Relaxed structures: ZnO

In ZnO, a fraction x of the Zn atoms was replaced by Mg. Every composition used one cell of 8 atoms with 4 of these sites, and the atoms and the lattice relaxed.

MgZn3O4 (Pm-3m), relaxed in PBE (VASP):
{"group": "Pm-3m", "cell": {"a": 4.318}, "sites": [["Mg", "1a", 0, 0, 0], ["O", "1b", 0.5, 0.5, 0.5], ["O", "3d", 0, 0, 0.5], ["Zn", "3c", 0, 0.5, 0.5]]}

MgZnO2 (P4/mmm), relaxed in PBE (VASP):
{"group": "P4/mmm", "cell": {"a": 3.04, "c": 4.29}, "sites": [["Mg", "1a", 0, 0, 0], ["O", "1b", 0, 0, 0.5], ["O", "1c", 0.5, 0.5, 0], ["Zn", "1d", 0.5, 0.5, 0.5]]}
